Relaxed structures from a DFT study of Nb on Si's site in Si2ON2 (Cmc21)

They can include metastable forms and reference structures, such as a clean host or a free molecule. Learned potentials proposed many of the starting structures, and made any amorphous part.

A periodic cell (N32NbO16Si31, charge +1), relaxed in r2SCAN:
80
Lattice="8.8846 -5.5009 0 -8.8846 -5.5009 0 0 -5.5009 -9.712" pbc="T T T"
Si -1.569 -10.189 -9.703
Si 7.104 -10.144 -9.693
O -4.501 -12.497 -9.512
O 4.505 -12.492 -9.547
O -0.25 -15.128 -9.386
O 0.005 -9.862 -9.447
N 1.95 -11.702 -8.963
N 2.532 -8.979 -8.971
N 2.698 -14.349 -8.893
N -1.959 -11.696 -8.95
N 6.95 -11.679 -8.946
N -2.499 -8.94 -8.949
N 6.172 -8.927 -8.949
N 1.892 -6.279 -8.94
Si 1.572 -11.857 -7.287
Si -1.559 -11.847 -7.281
Si -2.817 -9.085 -7.262
Si 2.854 -9.104 -7.28
Si -1.581 -6.31 -7.27
Si -5.92 -9.074 -7.21
Si 5.953 -9.068 -7.249
Si 1.564 -6.352 -7.243
O 0.008 -12.227 -7.064
O -0.008 -6.631 -7.008
O -4.375 -9.447 -6.946
O 4.403 -9.429 -6.936
N -6.92 -10.32 -6.552
N 1.898 -10.33 -6.551
N -2.516 -13.059 -6.522
N 2.539 -13.066 -6.525
N -1.871 -10.319 -6.528
N 6.925 -10.301 -6.534
N -2.491 -7.562 -6.523
N 2.507 -7.58 -6.539
Si 1.573 -10.181 -4.872
Si -5.994 -7.44 -4.859
Si -2.862 -7.418 -4.851
Si 2.9 -7.422 -4.877
Si -1.571 -4.67 -4.862
Si 1.572 -4.688 -4.867
Si -1.544 -10.165 -4.846
Si 6.031 -7.411 -4.845
O 0.022 -9.827 -4.559
O -4.435 -7.102 -4.583
O 4.458 -7.078 -4.591
O 0.007 -4.358 -4.634
N 1.915 -11.723 -4.158
N 2.55 -8.948 -4.155
N -1.92 -11.676 -4.093
N -6.382 -8.955 -4.12
N -2.49 -8.931 -4.103
N 6.412 -8.923 -4.101
N -1.943 -6.175 -4.099
N 1.944 -6.206 -4.114
Si 2.956 -9.066 -2.509
Si -7.319 -6.395 -2.505
Si -2.898 -9.068 -2.442
Si 1.553 -6.367 -2.442
Si -1.577 -6.345 -2.426
Si 7.306 -6.309 -2.418
Si -2.809 -3.58 -2.429
Si 2.853 -3.622 -2.449
O -4.463 -9.412 -2.193
O 4.496 -9.389 -2.18
O -0.009 -6.711 -2.19
O 0.004 -12.071 -2.134
N 2.017 -10.356 -1.849
N -2.013 -10.321 -1.662
N -6.429 -7.615 -1.696
N -2.528 -7.567 -1.668
N 2.479 -7.626 -1.663
N 6.446 -7.585 -1.666
N 1.936 -4.863 -1.683
N -1.916 -4.831 -1.667
Nb 1.511 -10.082 -0.038
Si -2.933 -7.393 -0.002
Si 2.951 -7.351 -0.018
Si 1.567 -4.699 -0.008
Si 2.86 -1.983 -0.032
Si -2.825 -1.93 -0.004

A periodic cell (N32NbO16Si31, charge -1), relaxed in r2SCAN:
80
Lattice="8.8846 -5.5009 0 -8.8846 -5.5009 0 0 -5.5009 -9.712" pbc="T T T"
Si -2.867 -12.955 -9.685
Si -1.58 -10.195 -9.688
Si -2.868 -7.437 -9.682
Si 2.845 -7.388 -9.706
Si 7.426 -10.181 -9.626
O -4.446 -12.608 -9.454
O 4.446 -12.602 -9.504
O -0.003 -9.858 -9.476
N -7.024 -11.728 -8.97
N 1.959 -11.666 -8.964
N 2.513 -8.941 -8.976
N -2.515 -14.462 -8.919
N 2.518 -14.358 -8.895
N -1.955 -11.696 -8.927
N 6.87 -11.708 -8.892
N -2.504 -8.958 -8.927
Si -1.554 -11.857 -7.268
Si 1.596 -11.837 -7.294
Si -5.997 -9.089 -7.27
Si -2.863 -9.112 -7.253
Si 2.866 -9.069 -7.302
Si 6.008 -9.1 -7.261
Si -1.593 -6.357 -7.252
Si 1.546 -6.335 -7.323
O 0.024 -12.175 -7.039
O -4.433 -9.452 -7
O 4.431 -9.392 -7
O -0.019 -6.663 -6.979
N 2.5 -7.557 -6.551
N -2.464 -13.097 -6.499
N 2.533 -13.068 -6.528
N -6.962 -10.318 -6.541
N -1.929 -10.349 -6.499
N 1.943 -10.317 -6.55
N 6.916 -10.345 -6.494
N -2.497 -7.611 -6.484
Si 1.596 -10.181 -4.873
Si -6.001 -7.45 -4.864
Si 2.895 -7.413 -4.895
Si 1.572 -4.688 -4.864
Si -1.548 -10.192 -4.827
Si -2.862 -7.456 -4.816
Si 6.04 -7.434 -4.834
Si -1.578 -4.694 -4.833
O 0.025 -9.853 -4.605
O -4.435 -7.138 -4.572
O 4.467 -7.084 -4.627
O -0.001 -4.372 -4.598
N 1.933 -11.722 -4.16
N 2.548 -8.931 -4.163
N -1.922 -11.7 -4.068
N -6.381 -8.953 -4.105
N -2.465 -8.957 -4.061
N 6.399 -8.944 -4.073
N -1.966 -6.193 -4.075
N 1.973 -6.188 -4.114
Si 2.887 -9.072 -2.487
Si -7.301 -6.366 -2.485
Si -2.836 -9.111 -2.38
Si -1.583 -6.347 -2.406
Si 1.586 -6.327 -2.444
Si 7.324 -6.347 -2.386
Si -2.862 -3.594 -2.403
Si 2.897 -3.586 -2.428
O 0.006 -6.591 -2.257
O 0.018 -12.198 -2.177
O -4.421 -9.439 -2.187
O 4.445 -9.414 -2.186
N 1.894 -10.311 -1.884
N -6.355 -7.567 -1.696
N -2.516 -7.578 -1.658
N 2.513 -7.574 -1.695
N 1.958 -4.821 -1.681
N -1.923 -10.356 -1.623
N 6.409 -7.599 -1.641
N -1.962 -4.843 -1.644
O -0.093 -8.504 -0.397
Nb 1.061 -9.867 -0.135
Si 2.876 -7.405 -0.006
Si 1.578 -4.666 -0.009

A periodic cell (N32NbO16Si31, charge -1, atomic moments summing to 1.6 μB), relaxed in r2SCAN:
80
Lattice="8.8846 -5.5009 0 -8.8846 -5.5009 0 0 -5.5009 -9.712" pbc="T T T"
Nb 1.333 -15.494 -9.672
Si -1.566 -10.17 -9.703
Si 7.072 -10.048 -9.678
O 4.544 -12.387 -9.605
O -4.555 -12.44 -9.546
O 0.018 -9.894 -9.442
O -0.446 -14.79 -9.339
N -2.001 -11.675 -8.956
N 1.968 -11.732 -8.97
N 6.987 -11.62 -8.95
N 2.58 -9.027 -8.976
N 5.995 -8.915 -8.957
N 1.775 -6.412 -8.961
N -6.017 -8.85 -8.911
N -2.474 -8.894 -8.949
Si 1.585 -11.888 -7.3
Si -1.561 -11.831 -7.297
Si -5.885 -9.096 -7.266
Si -2.806 -9.053 -7.262
Si 2.832 -9.115 -7.275
Si 1.56 -6.362 -7.308
Si -1.562 -6.262 -7.273
Si 5.901 -9.041 -7.249
O 0.001 -12.221 -7.089
O -4.335 -9.432 -6.875
O 4.377 -9.412 -6.854
O -0.017 -6.575 -6.915
N -6.861 -10.353 -6.567
N 2.525 -13.101 -6.528
N -2.526 -13.032 -6.531
N 1.9 -10.364 -6.548
N -1.843 -10.293 -6.541
N 6.896 -10.262 -6.537
N 2.459 -7.61 -6.527
N -2.484 -7.523 -6.533
Si 1.6 -10.212 -4.857
Si -1.526 -10.145 -4.855
Si -6.013 -7.472 -4.867
Si 2.883 -7.456 -4.878
Si -2.865 -7.396 -4.861
Si 1.597 -4.724 -4.902
Si -1.564 -4.644 -4.874
Si 6.027 -7.384 -4.849
O 0.023 -4.375 -4.678
O 0.039 -9.833 -4.571
O -4.443 -7.125 -4.597
O 4.449 -7.079 -4.618
N 1.91 -11.76 -4.165
N -1.938 -11.64 -4.096
N -6.381 -8.99 -4.129
N 2.57 -8.976 -4.146
N -2.458 -8.899 -4.109
N 6.451 -8.883 -4.1
N 1.94 -6.228 -4.115
N -1.967 -6.141 -4.098
Si -2.898 -9.054 -2.451
Si 2.937 -9.118 -2.462
Si -7.269 -6.362 -2.47
Si 2.842 -3.638 -2.455
Si 1.57 -6.393 -2.441
Si -1.583 -6.328 -2.425
Si 7.338 -6.274 -2.418
Si -2.791 -3.54 -2.428
O 0.021 -12.069 -2.191
O -4.459 -9.429 -2.244
O 4.528 -9.319 -2.198
O -0.015 -6.703 -2.213
N 2.108 -10.412 -1.837
N -2.015 -10.295 -1.66
N -6.44 -7.661 -1.704
N 2.505 -7.618 -1.677
N 6.494 -7.558 -1.664
N -2.556 -7.543 -1.673
N 1.939 -4.884 -1.684
N -1.905 -4.808 -1.67
Si -3.007 -7.366 -0.007
Si 2.999 -7.392 -0.022
Si 1.597 -4.727 -0.002
Si 2.796 -1.972 -0.026
Si -2.8 -1.871 -0.011

A periodic cell (N32NbO16Si31, charge -3), relaxed in r2SCAN:
80
Lattice="8.8846 -5.5009 0 -8.8846 -5.5009 0 0 -5.5009 -9.712" pbc="T T T"
O 4.52 -12.303 -9.681
Si -1.631 -10.229 -9.71
Si 1.562 -10.161 -9.703
Si 2.826 -7.352 -9.703
Nb 1.012 -15.245 -9.461
O -4.439 -12.637 -9.528
O -0.045 -9.887 -9.481
N -1.966 -11.745 -8.961
N 6.336 -9.052 -9.009
N -2.602 -8.995 -8.97
N 2.48 -8.911 -8.971
N -5.847 -8.847 -8.956
N -1.895 -6.305 -8.971
O 0.298 -13.733 -8.916
N -6.977 -11.703 -8.929
N 2.025 -11.629 -8.95
Si -1.539 -11.886 -7.304
Si 1.59 -11.837 -7.305
Si -2.885 -9.122 -7.268
Si 2.869 -9.06 -7.301
Si 6.026 -9.148 -7.347
Si -5.907 -9.047 -7.322
Si -1.52 -6.374 -7.325
Si 1.569 -6.318 -7.315
O 4.441 -9.396 -7.041
O 0.023 -12.032 -6.922
O 0.023 -6.709 -6.906
O -4.404 -9.439 -6.778
N -2.45 -13.149 -6.558
N -1.95 -10.374 -6.554
N -6.946 -10.272 -6.583
N 2.511 -13.059 -6.525
N 6.899 -10.396 -6.54
N 1.967 -10.307 -6.534
N -2.464 -7.616 -6.538
N 2.518 -7.551 -6.531
Si -1.577 -10.232 -4.881
Si 1.578 -10.164 -4.862
Si -2.872 -7.49 -4.876
Si 6.031 -7.492 -4.896
Si -6.034 -7.409 -4.864
Si 2.877 -7.421 -4.87
Si -1.596 -4.744 -4.884
Si 1.568 -4.654 -4.906
O -0.012 -9.865 -4.644
O -4.441 -7.137 -4.617
O 4.466 -7.133 -4.643
O -0.023 -4.399 -4.648
N -1.938 -11.755 -4.149
N 1.946 -11.672 -4.112
N -2.513 -9 -4.114
N 6.366 -9.007 -4.122
N -6.449 -8.904 -4.104
N 2.478 -8.901 -4.112
N -1.955 -6.246 -4.106
N 1.985 -6.145 -4.121
Si 7.27 -6.393 -2.455
Si -2.897 -9.173 -2.43
Si 2.791 -9.084 -2.404
Si -1.576 -6.401 -2.433
Si 1.599 -6.305 -2.44
Si -7.369 -6.247 -2.419
Si -2.915 -3.655 -2.446
Si 2.809 -3.515 -2.426
O -0.038 -12.229 -2.271
O 4.39 -9.448 -2.234
O -4.503 -9.349 -2.232
O 0.017 -6.643 -2.246
N 1.752 -10.226 -1.77
N -2.1 -10.462 -1.694
N -2.465 -7.66 -1.686
N 6.411 -7.684 -1.698
N -6.428 -7.51 -1.678
N 2.538 -7.519 -1.694
N -2 -4.903 -1.676
N 1.901 -4.779 -1.681
Si -2.866 -7.53 -0.006
Si 2.984 -7.378 -0.005
Si 7.534 -4.747 -0.01
Si -2.879 -1.936 -0.033

A periodic cell (N32NbO16Si31, charge -3, atomic moments summing to 1.3 μB), relaxed in r2SCAN:
80
Lattice="8.8846 -5.5009 0 -8.8846 -5.5009 0 0 -5.5009 -9.712" pbc="T T T"
Si 2.986 -12.879 -9.706
O 4.527 -12.338 -9.663
Si 1.566 -10.172 -9.697
Si 2.811 -7.365 -9.708
Nb 0.987 -15.162 -9.515
O -4.459 -12.624 -9.522
O -0.039 -9.895 -9.474
N -7.004 -11.714 -8.966
N -1.988 -11.731 -8.962
N -2.581 -8.986 -8.971
N 6.272 -9.044 -9.01
N 2.488 -8.928 -8.971
N -1.915 -6.289 -8.952
O 0.155 -13.676 -8.932
N 2.022 -11.642 -8.942
N -5.917 -8.846 -8.937
Si -1.536 -11.885 -7.314
Si 1.592 -11.84 -7.294
Si -5.926 -9.064 -7.301
Si -2.873 -9.116 -7.271
Si 2.856 -9.057 -7.296
Si 6.005 -9.138 -7.339
Si -1.53 -6.367 -7.307
Si 1.578 -6.281 -7.342
O 4.429 -9.391 -7.021
O 0.023 -12.02 -6.914
O 0.023 -6.652 -6.927
O -4.393 -9.409 -6.81
N -2.452 -13.14 -6.564
N -1.947 -10.372 -6.557
N 2.495 -13.074 -6.516
N 6.898 -10.38 -6.542
N -6.854 -10.32 -6.513
N 1.972 -10.315 -6.53
N -2.451 -7.614 -6.531
N 2.495 -7.552 -6.539
Si -1.567 -10.226 -4.888
Si 1.588 -10.172 -4.86
Si -2.869 -7.483 -4.873
Si 6.032 -7.484 -4.902
Si -6.035 -7.427 -4.858
Si 2.875 -7.425 -4.881
Si -1.578 -4.735 -4.886
Si 1.596 -4.684 -4.879
O 4.467 -7.131 -4.655
O -0.002 -4.413 -4.655
O -0.003 -9.862 -4.642
O -4.44 -7.144 -4.624
N -1.935 -11.746 -4.153
N 1.946 -11.687 -4.122
N -2.505 -8.995 -4.117
N 6.39 -8.992 -4.125
N -6.437 -8.921 -4.091
N 2.496 -8.911 -4.12
N -1.956 -6.236 -4.107
N 1.985 -6.173 -4.093
Si 7.295 -6.39 -2.467
Si -2.89 -3.64 -2.451
Si -2.901 -9.158 -2.441
Si 2.816 -9.096 -2.415
Si -1.578 -6.395 -2.434
Si -7.333 -6.271 -2.421
Si 1.594 -6.331 -2.424
Si 2.816 -3.545 -2.42
O -0.018 -12.218 -2.274
O -4.494 -9.383 -2.228
O 4.42 -9.422 -2.239
O 0.009 -6.653 -2.238
N 1.836 -10.271 -1.783
N -2.088 -10.45 -1.714
N 6.433 -7.668 -1.698
N -2.484 -7.647 -1.689
N -6.419 -7.546 -1.681
N 2.531 -7.543 -1.674
N -1.985 -4.892 -1.68
N 1.907 -4.805 -1.671
Si -2.891 -7.511 -0.009
Si -1.623 -4.727 -0.001
Si 7.421 -4.74 -0.031
Si -2.862 -1.939 -0.033

A periodic cell (N32NbO16Si31, charge -2, atomic moments summing to 0.6 μB), relaxed in r2SCAN:
80
Lattice="8.8846 -5.5009 0 -8.8846 -5.5009 0 0 -5.5009 -9.712" pbc="T T T"
Si -2.876 -12.986 -9.694
Si 2.919 -12.897 -9.693
Si -1.597 -10.206 -9.691
Si 1.575 -10.168 -9.703
Si -2.844 -7.418 -9.692
Si 2.83 -7.367 -9.695
O 4.479 -12.515 -9.552
Si 7.504 -10.144 -9.644
O -4.45 -12.623 -9.458
O -0.015 -9.876 -9.475
N -7.001 -11.696 -8.979
N 2.5 -8.935 -8.966
N 2.641 -14.339 -8.861
N -1.965 -11.712 -8.939
N 1.972 -11.663 -8.949
N 6.915 -11.712 -8.909
N -2.523 -8.96 -8.936
N 6.326 -8.997 -8.935
Si 1.564 -6.29 -7.352
Si -1.555 -11.871 -7.282
Si 1.601 -11.842 -7.281
Si -2.842 -9.103 -7.251
Si 2.848 -9.057 -7.292
Si 5.989 -9.114 -7.28
Si -1.56 -6.338 -7.274
Si -5.958 -9.082 -7.245
O 0.024 -12.188 -7.05
O 4.412 -9.392 -6.985
O 0.006 -6.626 -6.955
O -4.396 -9.429 -6.917
N -2.473 -13.107 -6.514
N 2.532 -13.065 -6.504
N -1.906 -10.354 -6.517
N -6.905 -10.318 -6.508
N 1.931 -10.316 -6.539
N 6.898 -10.348 -6.495
N -2.458 -7.603 -6.495
N 2.486 -7.548 -6.546
Si 1.595 -10.19 -4.856
Si 2.882 -7.417 -4.893
Si 1.584 -4.693 -4.854
Si -1.551 -10.203 -4.837
Si -2.854 -7.46 -4.833
Si -6.004 -7.448 -4.846
Si 6.033 -7.443 -4.849
Si -1.579 -4.701 -4.842
O 0.02 -9.865 -4.599
O -4.428 -7.145 -4.586
O 4.46 -7.099 -4.631
O 0.001 -4.386 -4.615
N 2.536 -8.929 -4.152
N -1.937 -11.708 -4.088
N 1.94 -11.723 -4.148
N -6.389 -8.951 -4.086
N -2.472 -8.965 -4.078
N 6.399 -8.95 -4.08
N -1.967 -6.198 -4.079
N 1.977 -6.192 -4.089
Si 2.864 -9.097 -2.47
Si -7.308 -6.364 -2.459
Si -2.845 -9.134 -2.393
Si -1.599 -6.359 -2.408
Si 7.329 -6.352 -2.403
Si 1.577 -6.339 -2.423
Si -2.865 -3.594 -2.408
Si 2.886 -3.59 -2.413
O 0.009 -12.264 -2.259
O -0.007 -6.588 -2.255
O -4.432 -9.459 -2.199
O 4.441 -9.393 -2.198
N 1.902 -10.336 -1.877
N -6.362 -7.58 -1.682
N -2.551 -7.586 -1.68
N 2.48 -7.597 -1.659
N 6.422 -7.608 -1.651
N 1.954 -4.832 -1.663
N -1.937 -10.373 -1.644
N -1.978 -4.853 -1.647
O -0.276 -8.504 -0.409
Nb 1.06 -9.701 -0.129

A periodic cell (N32NbO16Si31, atomic moments summing to 0.8 μB), relaxed in r2SCAN:
80
Lattice="8.8846 -5.5009 0 -8.8846 -5.5009 0 0 -5.5009 -9.712" pbc="T T T"
Nb 1.427 -15.518 -9.656
Si -1.567 -10.182 -9.708
O 4.542 -12.41 -9.552
O -0.352 -14.886 -9.538
O -4.502 -12.478 -9.549
O 0.011 -9.873 -9.446
N -1.966 -11.692 -8.959
N 1.97 -11.704 -8.959
N 7.007 -11.651 -8.966
N 2.555 -8.989 -8.968
N -2.491 -8.92 -8.953
N 6.097 -8.932 -8.958
N -6.066 -8.832 -8.884
N 1.893 -6.32 -8.93
Si 1.582 -11.859 -7.288
Si -1.556 -11.844 -7.294
Si -2.807 -9.069 -7.264
Si 2.846 -9.101 -7.273
Si 5.931 -9.063 -7.258
Si 1.576 -6.353 -7.266
Si -1.56 -6.288 -7.281
Si -5.889 -9.059 -7.218
O 0.01 -12.227 -7.077
O -0.001 -6.602 -6.962
O -4.348 -9.43 -6.886
O 4.393 -9.424 -6.9
N -6.902 -10.312 -6.565
N -2.519 -13.054 -6.535
N 2.54 -13.061 -6.513
N -1.856 -10.311 -6.543
N 1.894 -10.332 -6.543
N 6.918 -10.286 -6.543
N 2.495 -7.587 -6.524
N -2.48 -7.54 -6.537
Si -1.543 -10.164 -4.856
Si 1.577 -10.182 -4.857
Si -2.864 -7.408 -4.864
Si 2.889 -7.43 -4.865
Si 6.023 -7.41 -4.856
Si -1.572 -4.662 -4.87
Si 1.578 -4.687 -4.882
Si -6.005 -7.432 -4.849
O 0.007 -4.358 -4.655
O 0.018 -9.831 -4.565
O -4.435 -7.102 -4.588
O 4.453 -7.081 -4.603
N -1.934 -11.672 -4.112
N 1.915 -11.72 -4.144
N -6.394 -8.95 -4.12
N -2.488 -8.923 -4.121
N 2.539 -8.945 -4.137
N 6.409 -8.919 -4.104
N -1.946 -6.167 -4.104
N 1.95 -6.195 -4.113
Si -2.909 -9.065 -2.462
Si 2.91 -9.088 -2.466
Si -7.327 -6.359 -2.472
Si 1.575 -6.362 -2.436
Si -1.569 -6.343 -2.431
Si 7.295 -6.313 -2.434
Si -2.834 -3.583 -2.431
Si 2.833 -3.602 -2.447
O -0.018 -12.102 -2.173
O -4.476 -9.383 -2.219
O 4.478 -9.402 -2.191
O 0.002 -6.696 -2.207
N 1.963 -10.345 -1.828
N -2.062 -10.337 -1.685
N -6.446 -7.611 -1.691
N -2.516 -7.572 -1.678
N 2.516 -7.596 -1.664
N 6.437 -7.588 -1.675
N 1.936 -4.853 -1.679
N -1.921 -4.829 -1.672
Si -2.946 -7.391 -0.015
Si 2.995 -7.358 -0.009
Si 1.585 -4.701 -0.001
Si 7.091 -4.599 -0.011
Si 2.849 -1.965 -0.026
Si -2.805 -1.898 -0.01

A periodic cell (N32NbO16Si31, charge -5), relaxed in r2SCAN:
80
Lattice="8.8846 -5.5009 0 -8.8846 -5.5009 0 0 -5.5009 -9.712" pbc="T T T"
Si 2.875 -12.989 -9.701
Si -2.937 -12.904 -9.672
Si -1.53 -10.16 -9.666
Si 1.649 -10.202 -9.679
Si -2.838 -7.391 -9.7
Si 2.826 -7.425 -9.705
Si 7.207 -10.13 -9.614
O 4.47 -12.583 -9.527
O -4.48 -12.488 -9.465
O 0.052 -9.865 -9.426
O -0.227 -15.149 -9.204
N 2.501 -14.447 -9.021
N 1.822 -6.303 -9.022
N -1.952 -11.678 -8.934
N 1.976 -11.701 -8.929
N 6.853 -11.652 -8.85
N 2.609 -8.997 -8.924
N -2.46 -8.914 -8.914
N 6.173 -8.914 -8.896
Si -6.092 -9.085 -7.406
Si 1.576 -6.33 -7.386
Si -1.573 -11.802 -7.254
Si -2.917 -9.066 -7.259
Si 1.616 -11.778 -7.228
Si 2.854 -9.104 -7.199
Si 5.989 -9.033 -7.204
Si -1.569 -6.304 -7.231
O 0.005 -12.048 -7.056
O -4.489 -9.334 -7.051
O -0.006 -6.622 -6.977
O 4.447 -9.332 -6.869
N -6.916 -10.351 -6.56
N -2.411 -13.061 -6.453
N 2.441 -13.115 -6.526
N -2.093 -10.35 -6.494
N 6.907 -10.303 -6.466
N -2.478 -7.572 -6.478
N 2.51 -7.547 -6.517
N 2.027 -10.348 -6.431
O -0.006 -9.661 -5.172
Si -1.51 -10.129 -4.859
Si 2.988 -7.454 -4.854
Si -6.059 -7.441 -4.866
Si 1.627 -4.737 -4.893
Si -2.869 -7.426 -4.812
Si 6.167 -7.309 -4.753
Si -1.555 -4.65 -4.814
O -4.452 -7.172 -4.63
O 4.562 -6.994 -4.622
O 0.039 -4.474 -4.638
Si 1.463 -10.096 -4.502
N 1.956 -11.734 -4.092
N -6.373 -8.99 -4.123
N 2.754 -8.952 -4.111
N 2.015 -6.221 -4.098
N -1.769 -11.589 -4.006
N -2.416 -8.896 -4.046
N 6.518 -8.856 -4.045
N -2.002 -6.143 -4.048
N 0.732 -9.783 -2.807
O 0.082 -2.006 -2.749
Si -2.835 -9.127 -2.388
Si -7.431 -6.583 -2.409
Si 1.619 -6.389 -2.428
Si -1.572 -6.332 -2.388
Si 2.894 -3.661 -2.447
Si -2.701 -3.47 -2.36
O -4.413 -9.504 -2.297
Si 2.965 -9.217 -2.347
O 0.009 -6.651 -2.227
Si 7.834 -6.325 -2.236
O 4.621 -9.228 -2.141
N -6.288 -7.715 -1.663
N 2.563 -7.561 -1.679
N 1.955 -4.874 -1.661
N -2.031 -10.333 -1.552
N -2.524 -7.562 -1.634
N 6.623 -7.522 -1.576
N -1.873 -4.812 -1.628
Nb 1.09 -10.183 -1.03

A periodic cell (N32NbO16Si31, charge -4, atomic moments summing to 0.7 μB), relaxed in r2SCAN:
80
Lattice="8.8846 -5.5009 0 -8.8846 -5.5009 0 0 -5.5009 -9.712" pbc="T T T"
Si 2.913 -12.919 -9.678
Si -1.534 -10.193 -9.701
Si 1.628 -10.176 -9.669
Si 2.825 -7.403 -9.707
Si 7.237 -10.148 -9.635
O -4.464 -12.513 -9.49
O 4.499 -12.514 -9.439
O 0.028 -9.864 -9.417
O -0.236 -15.094 -9.207
N 2.577 -14.39 -8.98
N -7.001 -11.744 -8.98
N -1.936 -11.718 -8.978
N -2.493 -8.952 -8.968
N 6.15 -8.972 -8.957
N 1.977 -11.67 -8.908
N 6.954 -11.708 -8.925
N 2.563 -8.963 -8.909
Si -6.059 -9.065 -7.358
Si 1.6 -6.313 -7.35
Si -1.564 -11.839 -7.301
Si -2.909 -9.084 -7.297
Si 5.96 -9.086 -7.259
Si -1.538 -6.335 -7.27
Si 1.61 -11.769 -7.206
Si 2.821 -9.107 -7.189
O 0.003 -12.095 -7.049
O -4.466 -9.346 -7.011
O 0.017 -6.623 -6.966
O 4.423 -9.372 -6.9
N -2.062 -10.37 -6.552
N -2.445 -13.095 -6.531
N 2.457 -13.094 -6.5
N -6.903 -10.33 -6.538
N 6.91 -10.334 -6.517
N -2.461 -7.594 -6.519
N 2.502 -7.549 -6.505
N 1.985 -10.337 -6.4
O -0.038 -9.677 -5.038
Si -1.556 -10.146 -4.912
Si 6.093 -7.394 -4.853
Si -1.531 -4.685 -4.865
Si 1.641 -4.712 -4.877
Si 2.939 -7.452 -4.846
Si -6.038 -7.435 -4.841
Si -2.863 -7.438 -4.85
O -4.432 -7.13 -4.635
O 4.526 -7.04 -4.647
O 0.048 -4.421 -4.64
Si 1.439 -10.116 -4.411
N 1.938 -11.762 -4.057
N -1.862 -11.646 -4.105
N -6.34 -8.983 -4.102
N -2.475 -8.939 -4.088
N 2.683 -8.927 -4.078
N 6.518 -8.896 -4.103
N -1.94 -6.187 -4.09
N 2.011 -6.197 -4.09
N 0.773 -9.969 -2.664
Si -2.834 -9.14 -2.416
Si -1.522 -6.365 -2.42
Si 1.649 -6.354 -2.415
Si 7.447 -6.351 -2.419
Si -2.731 -3.553 -2.427
Si 2.896 -3.631 -2.42
Si 2.986 -9.146 -2.333
Si -7.327 -6.354 -2.333
O -0.001 -1.575 -2.293
O -4.403 -9.505 -2.224
O 4.621 -9.368 -2.226
O 0.051 -6.689 -2.214
N -6.323 -7.683 -1.662
N -2.482 -7.601 -1.667
N 6.441 -7.554 -1.66
N 2.667 -7.469 -1.672
N -1.84 -4.835 -1.674
N 1.933 -4.833 -1.651
N -1.963 -10.385 -1.615
Nb 1.339 -10.059 -0.79
Si -2.931 -7.435 0
Si -2.851 -1.916 -0.007

A periodic cell (N32NbO16Si31, atomic moments summing to 0.8 μB), relaxed in r2SCAN:
80
Lattice="8.8846 -5.5009 0 -8.8846 -5.5009 0 0 -5.5009 -9.712" pbc="T T T"
Si -1.597 -10.2 -9.698
Si 1.559 -10.224 -9.708
Si 7.046 -10.135 -9.671
O 4.505 -12.448 -9.644
O -4.566 -12.486 -9.521
O -0.017 -9.908 -9.443
O -0.363 -15.076 -9.294
N 1.956 -11.723 -8.954
N 2.499 -8.984 -8.968
N 6.068 -8.933 -8.95
N 1.815 -6.263 -8.976
N -2.009 -11.705 -8.949
N 6.913 -11.678 -8.933
N -6.071 -8.872 -8.883
N -2.519 -8.939 -8.942
Si -1.572 -11.856 -7.289
Si 1.569 -11.886 -7.284
Si 2.811 -9.105 -7.28
Si -1.591 -6.3 -7.267
Si 1.549 -6.335 -7.301
Si -5.902 -9.109 -7.224
Si -2.823 -9.087 -7.25
Si 5.904 -9.066 -7.244
O -0.007 -12.248 -7.084
O -0.027 -6.606 -6.982
O -4.358 -9.46 -6.867
O 4.362 -9.422 -6.904
N -2.535 -13.058 -6.524
N 2.528 -13.099 -6.526
N 1.877 -10.353 -6.55
N -6.898 -10.346 -6.54
N -1.859 -10.321 -6.531
N 6.885 -10.296 -6.53
N -2.498 -7.56 -6.519
N 2.461 -7.586 -6.545
Si 1.571 -10.213 -4.865
Si -6.022 -7.479 -4.861
Si -2.883 -7.423 -4.85
Si 2.878 -7.445 -4.889
Si -1.583 -4.673 -4.867
Si 1.572 -4.728 -4.872
Si -1.544 -10.164 -4.844
Si 6.019 -7.404 -4.845
O 0 -4.399 -4.652
O 0.02 -9.835 -4.551
O -4.458 -7.135 -4.579
O 4.442 -7.087 -4.608
N 1.887 -11.765 -4.174
N 2.557 -8.974 -4.169
N -1.938 -11.667 -4.087
N -6.401 -8.992 -4.113
N -2.49 -8.93 -4.098
N 6.435 -8.907 -4.101
N -1.984 -6.169 -4.094
N 1.93 -6.241 -4.095
Si 2.949 -9.117 -2.511
Si -7.284 -6.393 -2.491
Si -2.923 -9.076 -2.441
Si -1.616 -6.35 -2.422
Si 1.527 -6.415 -2.427
Si 7.325 -6.292 -2.412
Si 2.826 -3.658 -2.44
Si -2.789 -3.558 -2.432
O 0.018 -12.022 -2.154
O -4.482 -9.449 -2.214
O 4.518 -9.294 -2.204
O -0.05 -6.728 -2.198
N 2.15 -10.44 -1.864
N -2.031 -10.315 -1.65
N -6.47 -7.672 -1.694
N -2.581 -7.566 -1.667
N 6.504 -7.586 -1.656
N 1.924 -4.912 -1.671
N -1.937 -4.835 -1.664
N 2.402 -7.7 -1.629
Nb 1.405 -9.934 -0.085
Si -3.011 -7.393 0
Si 2.958 -7.39 -0.002
Si -2.832 -1.927 -0.012
Si 2.771 -1.95 -0.025
